Relaxed structures: CeNbO4

In CeNbO4, one Nb atom in 4 was replaced by Cr, In or Ta. All runs used one cell of 24 atoms, in which the atoms and the lattice relaxed.

CeNbO4 (C2/c), spin-polarized, relaxed in r2SCAN:
{"group": "C2/c", "cell": {"a": 7.303, "b": 11.43, "c": 5.198, "beta": 131.11}, "sites": [["Ce", "4e", 0, 0.1293, 0.75], ["Nb", "4e", 0, 0.3952, 0.25], ["O", "8f", 0.1522, 0.2945, 0.1621], ["O", "8f", 0.2384, 0.4668, 0.6874]]}

Cr substituting for Nb in CeNbO4 (C2/c), 1 in 4, spin-polarized, relaxed in PBEsol:
24
Lattice="0.2761 -5.5157 3.9384 0.2761 5.5157 3.9384 -6.9166 0 -0.0189" pbc="T T T"
O -2.508 -0.338 0.862
Cr -4.254 0.969 0.973
O -6 -0.338 1.083
O -4.526 -2.305 2.528
O -1.058 3.259 2.579
Nb -5.808 -0.994 2.878
O -4.117 0.329 2.852
Ce -5.813 4.006 2.872
Ce -2.418 -1.51 3.012
O -0.685 0.363 3.095
O -0.257 -2.256 3.324
O -3.706 3.211 3.356
O -2.64 -3.27 4.488
O -6.1 2.312 4.538
O -5.712 -0.328 4.763
Ce -0.52 -3.997 4.921
Nb -0.52 1.053 4.921
Ce -3.978 1.421 4.911
O -2.244 -0.328 5.059
O -5.316 -3.27 5.335
O -1.856 2.312 5.284
O -0.354 0.363 6.746
Nb -2.148 -0.994 6.944
O -3.838 0.329 6.97

In substituting for Nb in CeNbO4 (C2/c), 1 in 4, spin-polarized, relaxed in PBEsol:
24
Lattice="0.2204 -5.5687 3.8915 0.2204 5.5687 3.8915 -7.1319 0 0.0949" pbc="T T T"
O -2.471 -0.389 0.808
In -4.402 1.182 1.032
O -6.334 -0.389 1.257
O -1.125 3.283 2.636
O -4.682 -2.385 2.656
O -4.239 0.225 2.919
Ce -2.495 -1.463 2.96
Nb -6.021 -1.125 2.986
Ce -6.09 4.106 2.995
O -0.842 0.389 3.106
O -0.327 -2.286 3.225
O -3.902 3.183 3.3
O -2.605 -3.133 4.463
O -6.341 2.315 4.621
O -5.96 -0.327 4.778
Ce -0.616 -4.044 4.876
Nb -0.616 1.131 4.876
Ce -4.182 1.382 4.924
O -2.404 -0.327 5.069
O -2.022 2.315 5.227
O -5.759 -3.133 5.384
O -0.39 0.389 6.647
Nb -2.343 -1.125 6.862
O -4.125 0.225 6.928
